Relaxed structures: Sr2AuAl

One point defect at a time was put into Sr2AuAl: Sr vacancy (site 2 of 2); Al-on-Au antisite. The perfect cell has 52 atoms. Its lattice was held, and the atoms relaxed.

A neutral Sr vacancy (site 2 of 2) in Sr2AuAl (R3m), 52-atom cell, relaxed in r2SCAN:
{"group": "R3", "cell": {"a": 16.289, "c": 24.405}, "sites": [["Al", "3a", 0, 0, 0.7071], ["Al", "9b", 0.0262, 0.4353, 0.3738], ["Al", "9b", 0.0512, 0.8716, 0.0428], ["Al", "9b", 0.1029, 0.7422, 0.3743], ["Al", "9b", 0.1721, 0.0491, 0.3724], ["Au", "3a", 0, 0, 0.0442], ["Au", "9b", 0.0224, 0.4351, 0.7063], ["Au", "9b", 0.0518, 0.8704, 0.3771], ["Au", "9b", 0.1035, 0.7446, 0.7083], ["Au", "9b", 0.1794, 0.0517, 0.7078], ["Sr", "3a", 0, 0, 0.461], ["Sr", "9b", 0.026, 0.4375, 0.9555], ["Sr", "9b", 0.0269, 0.436, 0.1262], ["Sr", "9b", 0.052, 0.8723, 0.6215], ["Sr", "9b", 0.0522, 0.8728, 0.7936], ["Sr", "9b", 0.1016, 0.743, 0.9562], ["Sr", "9b", 0.1042, 0.7429, 0.1263], ["Sr", "9b", 0.1786, 0.0504, 0.9559], ["Sr", "9b", 0.1822, 0.0512, 0.1264]]}

A neutral Sr vacancy (site 2 of 2) in Sr2AuAl (R3m), 52-atom cell, relaxed in PBEsol:
{"group": "R3", "cell": {"a": 16.223, "c": 23.502}, "sites": [["Al", "3a", 0, 0, 0.7078], ["Al", "9b", 0.0256, 0.435, 0.3747], ["Al", "9b", 0.0515, 0.8717, 0.0427], ["Al", "9b", 0.1028, 0.742, 0.3745], ["Al", "9b", 0.1716, 0.0491, 0.3705], ["Au", "3a", 0, 0, 0.0441], ["Au", "9b", 0.0221, 0.4351, 0.706], ["Au", "9b", 0.052, 0.8702, 0.3759], ["Au", "9b", 0.1036, 0.7445, 0.7089], ["Au", "9b", 0.1794, 0.0514, 0.7083], ["Sr", "3a", 0, 0, 0.4607], ["Sr", "9b", 0.0246, 0.4366, 0.9546], ["Sr", "9b", 0.0281, 0.4366, 0.127], ["Sr", "9b", 0.0522, 0.8726, 0.7949], ["Sr", "9b", 0.0523, 0.8726, 0.6211], ["Sr", "9b", 0.1005, 0.7427, 0.9549], ["Sr", "9b", 0.1052, 0.7432, 0.1269], ["Sr", "9b", 0.1789, 0.0507, 0.9553], ["Sr", "9b", 0.1808, 0.0509, 0.1283]]}

A neutral Al-on-Au antisite in Sr2AuAl (R3m), 52-atom cell, relaxed in r2SCAN:
{"group": "R3", "cell": {"a": 16.289, "c": 24.405}, "sites": [["Al", "3a", 0, 0, 0.1954], ["Al", "3a", 0, 0, 0.8616], ["Al", "9b", 0.0258, 0.436, 0.5282], ["Al", "9b", 0.0517, 0.8712, 0.195], ["Al", "9b", 0.1023, 0.7431, 0.5283], ["Al", "9b", 0.1788, 0.0501, 0.528], ["Au", "9b", 0.0252, 0.4353, 0.8619], ["Au", "9b", 0.05, 0.8704, 0.5283], ["Au", "9b", 0.1029, 0.7441, 0.862], ["Au", "9b", 0.1791, 0.0512, 0.8618], ["Sr", "3a", 0, 0, 0.4423], ["Sr", "3a", 0, 0, 0.6138], ["Sr", "9b", 0.0251, 0.4364, 0.1092], ["Sr", "9b", 0.0257, 0.4366, 0.2806], ["Sr", "9b", 0.0512, 0.872, 0.7757], ["Sr", "9b", 0.0512, 0.8719, 0.9474], ["Sr", "9b", 0.1028, 0.7438, 0.1093], ["Sr", "9b", 0.1031, 0.7438, 0.2808], ["Sr", "9b", 0.182, 0.0519, 0.1075], ["Sr", "9b", 0.1822, 0.052, 0.2826]]}

A neutral Al-on-Au antisite in Sr2AuAl (R3m), 52-atom cell, relaxed in PBEsol:
{"group": "R3", "cell": {"a": 16.223, "c": 23.502}, "sites": [["Al", "3a", 0, 0, 0.1957], ["Al", "3a", 0, 0, 0.8621], ["Al", "9b", 0.0262, 0.436, 0.5284], ["Al", "9b", 0.0517, 0.8709, 0.1951], ["Al", "9b", 0.1024, 0.743, 0.5283], ["Al", "9b", 0.179, 0.0504, 0.5276], ["Au", "9b", 0.0253, 0.4353, 0.8619], ["Au", "9b", 0.0504, 0.8706, 0.528], ["Au", "9b", 0.103, 0.7442, 0.8621], ["Au", "9b", 0.1792, 0.0515, 0.862], ["Sr", "3a", 0, 0, 0.4408], ["Sr", "3a", 0, 0, 0.6144], ["Sr", "9b", 0.0249, 0.4362, 0.1081], ["Sr", "9b", 0.0261, 0.4369, 0.2816], ["Sr", "9b", 0.0512, 0.8719, 0.9487], ["Sr", "9b", 0.0514, 0.8724, 0.7748], ["Sr", "9b", 0.1025, 0.7437, 0.1081], ["Sr", "9b", 0.1031, 0.7437, 0.2818], ["Sr", "9b", 0.1823, 0.052, 0.1067], ["Sr", "9b", 0.1824, 0.0521, 0.2836]]}
